Relaxed structures: Li2MgPb

In Li2MgPb, every Mg atom was replaced by Na, Cd or In. Each began in the structure of Li2MgPb, and the atoms and the lattice relaxed within its symmetry.

Li2MgPb (Fm-3m), relaxed in revPBE (VASP):
{"group": "Fm-3m", "cell": {"a": 6.935}, "sites": [["Li", "8c", 0.25, 0.25, 0.25], ["Mg", "4a", 0, 0, 0], ["Pb", "4b", 0, 0, 0.5]]}

Li2NaPb (Fm-3m), relaxed in PBEsol (GPAW):
{"group": "Fm-3m", "cell": {"a": 6.954}, "sites": [["Li", "8c", 0.25, 0.25, 0.25], ["Na", "4a", 0, 0, 0], ["Pb", "4b", 0, 0, 0.5]]}

Li2NaPb (Fm-3m), relaxed in revPBE (VASP):
{"group": "Fm-3m", "cell": {"a": 7.171}, "sites": [["Li", "8c", 0.25, 0.25, 0.25], ["Na", "4a", 0, 0, 0], ["Pb", "4b", 0, 0, 0.5]]}

Li2CdPb (Fm-3m), relaxed in PBEsol (GPAW):
{"group": "Fm-3m", "cell": {"a": 6.737}, "sites": [["Cd", "4a", 0, 0, 0], ["Li", "8c", 0.25, 0.25, 0.25], ["Pb", "4b", 0, 0, 0.5]]}

Li2CdPb (Fm-3m), relaxed in revPBE (VASP):
{"group": "Fm-3m", "cell": {"a": 6.973}, "sites": [["Cd", "4a", 0, 0, 0], ["Li", "8c", 0.25, 0.25, 0.25], ["Pb", "4b", 0, 0, 0.5]]}

Li2InPb (Fm-3m), unstable to distortion according to a learned potential, relaxed in revPBE (VASP):
{"group": "Fm-3m", "cell": {"a": 7.074}, "sites": [["In", "4a", 0, 0, 0], ["Li", "8c", 0.25, 0.25, 0.25], ["Pb", "4b", 0, 0, 0.5]]}

Li2CdPb (Fm-3m), held on the lattice of Li2MgPb, relaxed in PBEsol (GPAW):
{"group": "Fm-3m", "cell": {"a": 6.746}, "sites": [["Cd", "4a", 0, 0, 0], ["Li", "8c", 0.25, 0.25, 0.25], ["Pb", "4b", 0, 0, 0.5]]}

Li2CdPb (Fm-3m), held on the lattice of Li2MgPb, relaxed in revPBE (VASP):
{"group": "Fm-3m", "cell": {"a": 6.935}, "sites": [["Cd", "4a", 0, 0, 0], ["Li", "8c", 0.25, 0.25, 0.25], ["Pb", "4b", 0, 0, 0.5]]}

Li2CdPb (Fm-3m), held on the lattice of Li2MgPb, relaxed in r2SCAN (GPAW):
{"group": "Fm-3m", "cell": {"a": 6.776}, "sites": [["Cd", "4a", 0, 0, 0], ["Li", "8c", 0.25, 0.25, 0.25], ["Pb", "4b", 0, 0, 0.5]]}
